Relaxed structures: Zr5Ru6Al

One point defect at a time was put into Zr5Ru6Al: Zr vacancy (site 1 of 3); Zr vacancy (site 3 of 3); Ru-on-Zr antisite (site 3 of 3). The perfect cell has 24 atoms. Its lattice was held, and the atoms relaxed.

Zr5Ru6Al (Immm), relaxed in r2SCAN:
{"group": "Immm", "cell": {"a": 4.539, "b": 6.455, "c": 13.664}, "sites": [["Al", "2d", 0, 0.5, 0], ["Ru", "4h", 0, 0.2511, 0.5], ["Ru", "8l", 0, 0.2506, 0.1659], ["Zr", "2a", 0, 0, 0], ["Zr", "4i", 0, 0, 0.342], ["Zr", "4j", 0, 0.5, 0.331]]}

Zr5Ru6Al (Immm), relaxed in PBEsol:
{"group": "Immm", "cell": {"a": 4.505, "b": 6.406, "c": 13.56}, "sites": [["Al", "2d", 0, 0.5, 0], ["Ru", "4h", 0, 0.2506, 0.5], ["Ru", "8l", 0, 0.2506, 0.1658], ["Zr", "2a", 0, 0, 0], ["Zr", "4i", 0, 0, 0.3415], ["Zr", "4j", 0, 0.5, 0.3313]]}

A neutral Zr vacancy (site 1 of 3) in Zr5Ru6Al (Immm), 24-atom cell, relaxed in r2SCAN:
{"group": "C2/m", "cell": {"a": 7.891, "b": 13.664, "c": 7.891, "beta": 109.78}, "sites": [["Al", "4i", 0.2498, 0, 0.7473], ["Ru", "4i", 0.1219, 0, 0.3759], ["Ru", "4i", 0.1256, 0.5, 0.8768], ["Ru", "8j", 0.1229, 0.3335, 0.3757], ["Ru", "8j", 0.1309, 0.1665, 0.8702], ["Zr", "2d", 0, 0.5, 0.5], ["Zr", "4g", 0, 0.3426, 0], ["Zr", "4h", 0, 0.1616, 0.5], ["Zr", "8j", 0.2374, 0.1622, 0.2378]]}

A neutral Zr vacancy (site 1 of 3) in Zr5Ru6Al (Immm), 24-atom cell, relaxed in PBEsol:
{"group": "C2/m", "cell": {"a": 7.831, "b": 13.56, "c": 7.831, "beta": 109.76}, "sites": [["Al", "4i", 0.2496, 0, 0.7478], ["Ru", "4i", 0.1219, 0, 0.375], ["Ru", "4i", 0.1264, 0.5, 0.8767], ["Ru", "8j", 0.1228, 0.3333, 0.3757], ["Ru", "8j", 0.1306, 0.1664, 0.8705], ["Zr", "2d", 0, 0.5, 0.5], ["Zr", "4g", 0, 0.3422, 0], ["Zr", "4h", 0, 0.1617, 0.5], ["Zr", "8j", 0.2375, 0.1623, 0.2381]]}

A neutral Zr vacancy (site 3 of 3) in Zr5Ru6Al (Immm), 24-atom cell, relaxed in r2SCAN:
23
Lattice="-2.2694 3.2277 6.832 2.2694 -3.2277 6.832 4.5389 6.4555 0" pbc="T T T"
Zr 2.254 3.343 2.16
Ru 0.068 1.664 2.271
Ru 4.602 4.8 2.264
Zr 4.539 3.228 4.519
Ru 2.265 1.592 4.588
Zr 0 3.228 4.591
Ru 2.264 4.786 4.617
Zr 4.431 6.459 4.576
Ru 4.537 1.575 6.744
Ru 4.541 4.88 6.744
Al 2.269 0 6.777
Ru 0 1.601 6.834
Ru 0 4.854 6.834
Al 2.269 6.455 6.837
Zr 2.356 3.225 6.927
Zr 6.721 3.231 6.927
Zr 4.554 6.34 8.992
Ru 2.202 1.564 9.103
Ru 2.206 4.883 9.096
Zr 0 3.228 9.152
Ru 0.005 1.636 11.42
Zr 2.378 3.224 11.408
Ru 4.545 4.898 11.449

A neutral Zr vacancy (site 3 of 3) in Zr5Ru6Al (Immm), 24-atom cell, relaxed in PBEsol:
23
Lattice="-2.2525 3.2028 6.78 2.2525 -3.2028 6.78 4.505 6.4056 0" pbc="T T T"
Zr 2.238 3.317 2.149
Ru 4.562 4.767 2.249
Ru 0.062 1.646 2.256
Zr 4.505 3.203 4.486
Zr 4.4 6.41 4.535
Ru 2.248 1.58 4.552
Zr 0 3.203 4.557
Ru 2.247 4.752 4.573
Al 2.252 0 6.732
Ru 4.504 1.568 6.698
Ru 4.506 4.837 6.698
Ru 0 1.588 6.782
Ru 0 4.817 6.782
Al 2.252 6.406 6.783
Zr 2.338 3.198 6.874
Zr 6.672 3.207 6.874
Zr 4.52 6.291 8.929
Ru 2.191 1.556 9.036
Ru 2.195 4.841 9.029
Zr 0 3.203 9.081
Ru 0.004 1.622 11.332
Zr 2.357 3.199 11.315
Ru 4.51 4.857 11.353

A neutral Ru-on-Zr antisite (site 3 of 3) in Zr5Ru6Al (Immm), 24-atom cell, relaxed in r2SCAN:
24
Lattice="-2.2694 3.2277 6.832 2.2694 -3.2277 6.832 4.5389 6.4555 0" pbc="T T T"
Zr 2.261 3.342 2.175
Ru 0.014 1.641 2.276
Ru 4.548 4.825 2.269
Zr 4.539 3.228 4.533
Ru 2.273 1.609 4.571
Zr 0 3.228 4.592
Ru 2.276 4.842 4.57
Zr 4.474 6.47 4.58
Al 2.269 0 6.78
Ru -0.008 1.59 6.845
Ru 4.548 1.602 6.793
Ru 0.008 4.865 6.845
Ru 4.53 4.854 6.793
Al 2.269 6.455 6.831
Zr 2.336 3.21 6.918
Zr 6.742 3.245 6.918
Zr 4.547 6.341 9.007
Ru 2.255 1.586 9.108
Zr 0 3.228 9.137
Ru 4.539 3.228 9.109
Ru 2.26 4.858 9.101
Ru -0.004 1.618 11.403
Zr 2.335 3.214 11.412
Ru 4.533 4.841 11.402

A neutral Ru-on-Zr antisite (site 3 of 3) in Zr5Ru6Al (Immm), 24-atom cell, relaxed in PBEsol:
24
Lattice="-2.2525 3.2028 6.78 2.2525 -3.2028 6.78 4.505 6.4056 0" pbc="T T T"
Zr 2.246 3.318 2.164
Ru 0.017 1.634 2.257
Ru 4.517 4.784 2.251
Ru 2.257 1.597 4.535
Zr 4.505 3.203 4.502
Ru 2.26 4.802 4.539
Zr 4.439 6.421 4.536
Zr 0 3.203 4.56
Al 2.252 0 6.73
Ru 4.515 1.586 6.741
Ru 4.495 4.82 6.741
Ru -0.008 1.575 6.794
Ru 0.008 4.83 6.794
Al 2.252 6.406 6.778
Zr 2.318 3.184 6.866
Zr 6.692 3.221 6.866
Zr 4.512 6.29 8.944
Ru 2.235 1.569 9.037
Ru 4.505 3.203 9.038
Ru 2.24 4.824 9.031
Zr 0 3.203 9.065
Ru -0.004 1.606 11.315
Zr 2.318 3.188 11.316
Ru 4.498 4.806 11.319
